Relaxed structures: LaAu4Ag2

The amount of Pb in LaAu4Ag2 was varied, by putting it in place of one Ag atom in cells of 28 and 14 atoms. In each cell the atoms and the lattice relaxed.

LaAu4Ag2 (I4/mmm), relaxed in r2SCAN+SOC:
{"group": "I4/mmm", "cell": {"a": 7.218, "c": 5.393}, "sites": [["Ag", "4d", 0, 0.5, 0.25], ["Au", "8h", 0.1953, 0.1953, 0.5], ["La", "2a", 0, 0, 0]]}

LaAu4Ag2 (I4/mmm), relaxed in HSE06:
{"group": "I4/mmm", "cell": {"a": 7.257, "c": 5.424}, "sites": [["Ag", "4d", 0, 0.5, 0.25], ["Au", "8h", 0.1951, 0.1951, 0.5], ["La", "2a", 0, 0, 0]]}

Pb substituting for Ag in LaAu4Ag2 (I4/mmm), 12.5% Pb, relaxed in r2SCAN:
{"group": "I-42m", "cell": {"a": 10.257, "c": 10.93}, "sites": [["Ag", "2a", 0, 0, 0], ["Ag", "4c", 0, 0.5, 0], ["Ag", "4d", 0, 0.5, 0.25], ["Ag", "4e", 0, 0, 0.2447], ["Au", "16j", 0.0537, 0.249, 0.8757], ["Au", "16j", 0.0559, 0.2552, 0.372], ["La", "8i", 0.2487, 0.2487, 0.1258], ["Pb", "2b", 0, 0, 0.5]]}

Pb substituting for Ag in LaAu4Ag2 (I4/mmm), 12.5% Pb, relaxed in PBEsol:
{"group": "I-42m", "cell": {"a": 10.119, "c": 10.828}, "sites": [["Ag", "2a", 0, 0, 0], ["Ag", "4c", 0, 0.5, 0], ["Ag", "4d", 0, 0.5, 0.25], ["Ag", "4e", 0, 0, 0.2453], ["Au", "16j", 0.0535, 0.249, 0.8757], ["Au", "16j", 0.0558, 0.255, 0.3721], ["La", "8i", 0.2487, 0.2487, 0.1257], ["Pb", "2b", 0, 0, 0.5]]}

Pb substituting for Ag in LaAu4Ag2 (I4/mmm), 12.5% Pb, relaxed in r2SCAN+SOC:
{"group": "I-42m", "cell": {"a": 10.228, "c": 10.903}, "sites": [["Ag", "2a", 0, 0, 0], ["Ag", "4c", 0, 0.5, 0], ["Ag", "4d", 0, 0.5, 0.25], ["Ag", "4e", 0, 0, 0.2449], ["Au", "16j", 0.054, 0.2491, 0.8757], ["Au", "16j", 0.0566, 0.2552, 0.3717], ["La", "8i", 0.249, 0.249, 0.1256], ["Pb", "2b", 0, 0, 0.5]]}

Pb substituting for Ag in LaAu4Ag2 (I4/mmm), 12.5% Pb, relaxed in HSE06:
{"group": "I-42m", "cell": {"a": 10.271, "c": 10.973}, "sites": [["Ag", "2a", 0, 0, 0], ["Ag", "4c", 0, 0.5, 0], ["Ag", "4d", 0, 0.5, 0.25], ["Ag", "4e", 0, 0, 0.2451], ["Au", "16j", 0.0547, 0.2495, 0.8757], ["Au", "16j", 0.0558, 0.2542, 0.3723], ["La", "8i", 0.2481, 0.2481, 0.1259], ["Pb", "2b", 0, 0, 0.5]]}

Pb substituting for Ag in LaAu4Ag2 (I4/mmm), 25% Pb, relaxed in r2SCAN:
{"group": "P-4m2", "cell": {"a": 7.273, "c": 5.516}, "sites": [["Ag", "1b", 0.5, 0.5, 0], ["Ag", "1c", 0.5, 0.5, 0.5], ["Ag", "1d", 0, 0, 0.5], ["Au", "8l", 0.199, 0.3089, 0.7443], ["La", "2g", 0, 0.5, 0.2536], ["Pb", "1a", 0, 0, 0]]}

Pb substituting for Ag in LaAu4Ag2 (I4/mmm), 25% Pb, relaxed in PBEsol:
{"group": "P-4m2", "cell": {"a": 7.18, "c": 5.455}, "sites": [["Ag", "1b", 0.5, 0.5, 0], ["Ag", "1c", 0.5, 0.5, 0.5], ["Ag", "1d", 0, 0, 0.5], ["Au", "8l", 0.1989, 0.3086, 0.7446], ["La", "2g", 0, 0.5, 0.2528], ["Pb", "1a", 0, 0, 0]]}

Pb substituting for Ag in LaAu4Ag2 (I4/mmm), 25% Pb, relaxed in r2SCAN+SOC:
{"group": "P-4m2", "cell": {"a": 7.251, "c": 5.502}, "sites": [["Ag", "1b", 0.5, 0.5, 0], ["Ag", "1c", 0.5, 0.5, 0.5], ["Ag", "1d", 0, 0, 0.5], ["Au", "8l", 0.1985, 0.3094, 0.7438], ["La", "2g", 0, 0.5, 0.2521], ["Pb", "1a", 0, 0, 0]]}

Pb substituting for Ag in LaAu4Ag2 (I4/mmm), 25% Pb, relaxed in HSE06:
{"group": "P-4m2", "cell": {"a": 7.278, "c": 5.528}, "sites": [["Ag", "1b", 0.5, 0.5, 0], ["Ag", "1c", 0.5, 0.5, 0.5], ["Ag", "1d", 0, 0, 0.5], ["Au", "8l", 0.198, 0.3089, 0.7446], ["La", "2g", 0, 0.5, 0.2537], ["Pb", "1a", 0, 0, 0]]}
